Relaxed structures: Fe3Sn2

In Fe3Sn2, every Fe atom was replaced by Co or Ru. Each began in the structure of Fe3Sn2, and the atoms and the lattice relaxed within its symmetry.

Co3Sn2 (R-3m), spin-polarized, relaxed in PBEsol (VASP):
{"group": "R-3m", "cell": {"a": 5.211, "c": 18.738}, "sites": [["Co", "18h", 0.0093, 0.5046, 0.1117], ["Sn", "6c", 0, 0, 0.1087], ["Sn", "6c", 0, 0, 0.3316]]}

Ru3Sn2 (R-3m), held on the lattice of Fe3Sn2, relaxed in PBEsol (VASP):
{"group": "R-3m", "cell": {"a": 5.248, "c": 19.437}, "sites": [["Ru", "18h", 0.0113, 0.5056, 0.8851], ["Sn", "6c", 0, 0, 0.0791], ["Sn", "6c", 0, 0, 0.3376]]}
